Computed properties of Ti3Pt2Au (P4/mmm)

This crystal was modelled from Sc3Pt2Au (P4/mmm) by replacing Sc by Ti.

r2SCAN: meta-GGA DFT (our DFT code), gave the structure
HSE06: hybrid DFT (our DFT code), relaxed for itself
PBEsol: plane-wave DFT (our DFT code), relaxed for itself
PET-OMat-S: machine-learned potential, relaxed for itself

Computing times, on virtual CPUs of a shared AMD EPYC server
Method | k-points | One run
r2SCAN (our DFT code) | 11×11×4 | 42 s on 1 CPU
r2SCAN (VASP) | 11×11×4 | not given
PBEsol (our DFT code) | 11×11×4 | 29 s on 1 CPU
revTPSS (VASP) | 11×11×4 | not given
OFR2 (VASP) | 11×11×4 | not given
HSE06 (our DFT code) | 9×9×3 | 30 s on 4 CPUs
PET-OMat-S | n/a | under 1 s on 1 CPU
PBEsol+DMFT (w2dynamics) | 12×12×6 | not given
One run is the wall time to compute the 6-atom cell from scratch, at fixed geometry with those k-points, plus any analysis of its bands, orbitals and charges, which differs between methods. DMFT's k-points and times are for primitive cells, which can have fewer atoms, and one run covers its bands and all the iterations of its loop.

The cell's proportions changed by 25% as it relaxed. A machine-learned potential finds that this structure, once disturbed, distorts and gains at least 79 meV per atom. HSE06 tends to make a metal's bands too wide and its moments too large, so a GGA is often nearer to measurement. The density of states is a broadened average over interpolated bands, and can be 20% or more from the value at the Fermi level itself.

The crystal is tetragonal (P4/mmm). Its primitive cell in JSON:
{"lattice_angstrom": [[3.4189, 0.0, 0.0], [0.0, 3.4189, 0.0], [0.0, 0.0, 8.2523]], "species": ["Ti", "Ti", "Ti", "Pt", "Pt", "Au"], "fractional": [[0.0, 0.0, 0.0], [0.0, 0.0, 0.322], [0.0, 0.0, 0.678], [0.5, 0.5, 0.1661], [0.5, 0.5, 0.8339], [0.5, 0.5, 0.5]]}

Method | Formation energy (eV/atom) | Volume per atom (Å³) | Density of states at E_F (states/eV per atom) | Highest phonon at Γ (cm⁻¹)
r2SCAN | −0.719 | 16.08 | 1.14 | n/a
HSE06 | −0.711 | 16.02 | 0.81 | n/a
PBEsol | −0.687 | 15.74 | 1.21 | 246
PET-OMat-S | −0.682 | 16.35 | n/a | 218

It has no band gap in r2SCAN, and the states at the Fermi level are mainly Ti d. It has none in HSE06 either. Dynamical mean-field theory (PBEsol+DMFT in w2dynamics; U = 3.7 eV and J = 0.57 eV on Ti d) describes the paramagnet at 600 K. Such results depend on U and J. The paramagnet is a Fermi liquid. It has a mass enhancement of 1.2 and no large unscreened d moment.

At 0 K, PBEsol finds it unstable against strain, though HSE06 finds no imaginary vibration at the zone centre.